Computed properties of Sc5S2 (C2/c)

The starting structure is a calculated one from the Alexandria database (agm005531953).

We optimised the atoms and lattice with plane-wave r2SCAN in our DFT code, keeping the symmetry. We then ran the hybrid HSE06 (our DFT code) on the result. For comparison we relaxed it with PBEsol (our DFT code) and the machine-learned potential SevenNet-0.

Computing times, on virtual CPUs of a shared AMD EPYC server
Method | k-points | One run
r2SCAN (our DFT code) | 5×5×5 | 1.9 min on 2 CPUs
r2SCAN (VASP) | 5×5×5 | not given
PBEsol (our DFT code) | 5×5×5 | 82 s on 1 CPU
r2SCAN+D3(BJ) (our DFT code) | 5×5×5 | 82 s on 1 CPU
HSE06 (our DFT code) | 5×5×5 | 78 s on 8 CPUs
HISS (our DFT code) | 5×5×5 | 77 s on 8 CPUs
SevenNet-0 | n/a | under 1 s on 1 CPU
One run is the wall time to compute the 14-atom cell from scratch, at fixed geometry with those k-points, plus any analysis of its bands, orbitals and charges, which differs between methods.

The formation energy's elemental references include the S8 molecule. HSE06 tends to make a metal's bands too wide and its moments too large, so a GGA is often nearer to measurement. The density of states is a broadened average over interpolated bands, and can be 20% or more from the value at the Fermi level itself.

The crystal is monoclinic, C2/c (No. 15), with a = 14.946 Å, b = 6.067 Å, c = 6.318 Å, β = 97.8°. Its sites are S 8f (0.1155, 0.176, 0.595); Sc 4e (0, 0.097, 1/4), 8f (0.4013, 0.058, 0.082), 8f (0.2203, 0.123, 0.288).

Formation energy (eV/atom): r2SCAN gives −1.157, PBEsol gives −1.105, SevenNet-0 gives −1.120
Volume per atom (Å³): r2SCAN gives 20.27, PBEsol gives 19.43, SevenNet-0 gives 19.54
Bulk modulus (GPa): SevenNet-0 gives 81
Density of states within 0.4 eV of E_F (states/eV per atom): r2SCAN gives 0.91, HSE06 gives 0.62, PBEsol gives 1.02
Highest phonon at Γ (cm⁻¹): PBEsol gives 345, SevenNet-0 gives 300

It has no band gap in r2SCAN, and the states at the Fermi level are mainly Sc d. It has none in HSE06 or HISS either.

At 0 K, PBEsol finds almost no stiffness against one strain.